Be2Zn4Te2SSe3 (Cm)

This crystal was derived from Be2Zn4S3Se3 (Cm; itself made from ZnS by substitution) by replacing 66.7% of the S by Te in an ordered pattern.

PBEsol: plane-wave DFT (VASP), gave the structure
HSE06@PBE: hybrid DFT (GPAW), at the PBEsol geometry
PET-OMat-S: machine-learned potential, relaxed for itself
GLLB-SC: DFT with a model potential (GPAW), at the PBEsol geometry

Computing times, on virtual CPUs of a shared server
Method | k-points | One run
PBEsol (VASP) | 7×4×7 | not given
GLLB-SC (GPAW) | 7×4×7 | 5.7 min on 4 CPUs
HSE06@PBE (GPAW) | 4×2×4 | 8.6 min on 4 CPUs
PET-OMat-S | n/a | under 1 s on 1 CPU
One run is the wall time to compute the 12-atom cell from scratch, at fixed geometry with those k-points, plus any analysis of its bands, orbitals and charges, which differs between methods.

Spin-orbit coupling is left out of the properties listed below, though the crystal holds Te. The formation energy's elemental references include the S8 molecule.

Property | Method and value
Band gap (eV) | PBEsol gives 0.98, HSE06@PBE gives 1.91, GLLB-SC gives 1.94
Formation energy (eV/atom) | PBEsol gives −0.546, PET-OMat-S gives −0.578
Volume per atom (Å³) | PBEsol gives 21.81, PET-OMat-S gives 22.81
Bulk modulus (GPa) | PET-OMat-S gives 55
Harmonic-mean electron mass (m_e) | PBEsol gives 0.167
Harmonic-mean hole mass (m_e) | PBEsol gives 0.26

In PBEsol the gap is direct; the valence edge is mainly Te p.

At 0 K, PET-OMat-S finds no imaginary vibration in a supercell of 24 atoms. Its PBEsol energy of mixing from Be2Zn4S3Se3 and Be2Zn4Te3Se3 in the P1 structure is +41 meV/atom.

The crystal is monoclinic (Cm). Its primitive cell in extended XYZ format, in Å:
12
Lattice="0 3.9427 0 -1.8567 0 7.7155 8.6132 -1.9714 -0.0486" pbc="T T T"
Be 0.206 0 0.009
Be 2.266 1.971 2.335
Te 0.589 1.971 4.102
Te 6.913 1.971 1.456
S 1.313 1.971 0.38
Zn 7.608 1.971 3.904
Zn 5.324 0 1.229
Zn 1.243 1.971 6.582
Zn 4.473 0 5.113
Se 3.46 0 2.776
Se 2.625 0 6.718
Se 5.91 1.971 5.61